Computed properties of BaVSbO6 (P312)

This crystal was built from BaVAsO6 (P312) by replacing As by Sb.

Method
Structure relaxed by r2SCAN in our DFT code. Also run on that structure: G0W0@r2SCAN (VASP) and PBEsol+U (VASP; U = 4 eV on V d). Relaxed separately: PBEsol (our DFT code).

Computing times, on virtual CPUs of a shared AMD EPYC server
Method | k-points | One run
r2SCAN (our DFT code) | 6×6×5 | 37 s on 1 CPU
PBEsol (our DFT code) | 6×6×5 | 24 s on 1 CPU
PBEsol+U (VASP) | 6×6×5 | not given
r2SCAN+D3(BJ) (our DFT code) | 6×6×5 | 21 s on 1 CPU
MS1 (VASP) | 6×6×5 | not given
B3PW91 (VASP) | 3×3×3 | not given
HSE06 (our DFT code) | 3×3×3 | 34 s on 1 CPU
G0W0@r2SCAN (VASP) | 4×4×3 | not given
evGW0@PBEsol (VASP) | 3×3×3 | not given
One run is the wall time to compute the 9-atom cell from scratch, at fixed geometry with those k-points, plus any analysis of its bands, orbitals and charges, which differs between methods.

The G0W0@r2SCAN gap is rough, as its basis and k-mesh aren't fully converged. Spin-orbit coupling is left out of the properties listed below, though the crystal holds Sb.

Properties
Property | Method and value
Band gap (eV) | r2SCAN gives 1.94, G0W0@r2SCAN gives 3.32, PBEsol gives 1.58, PBEsol+U gives 1.98
Formation energy (eV/atom) | r2SCAN gives −2.369, PBEsol gives −2.230
Volume per atom (Å³) | r2SCAN gives 14.85, PBEsol gives 14.70
Bulk modulus (GPa) | PBEsol gives 94
Harmonic-mean electron mass (m_e) | r2SCAN gives 1.090, PBEsol gives 0.916, PBEsol+U gives 0.948
Harmonic-mean hole mass (m_e) | r2SCAN gives 1.99, PBEsol gives 1.89, PBEsol+U gives 1.88

In r2SCAN the gap is nearly direct; the valence edge is mainly O p; the conduction edge is mainly V d. The self-consistent evGW0@PBEsol in the program VASP gives a band gap of 3.93 eV. The Bethe-Salpeter method G0W0+BSE in the program VASP has no result, as it failed a test of convergence.

Stability
At 0 K, r2SCAN finds no imaginary vibration at the zone centre, though PBEsol finds a vibration that is very soft or unstable.

Structure
The crystal is trigonal, P312 (No. 149), with a = 5.197 Å, c = 5.714 Å. Its sites are O 6l (0.0141, 0.6107, 0.308); V 1d (1/3, 2/3, 1/2); Sb 1f (2/3, 1/3, 1/2); Ba 1a (0, 0, 0). Ba has 6 O at 2.71 Å; V has 6 O at 1.88 Å; Sb has 6 O at 1.98 Å.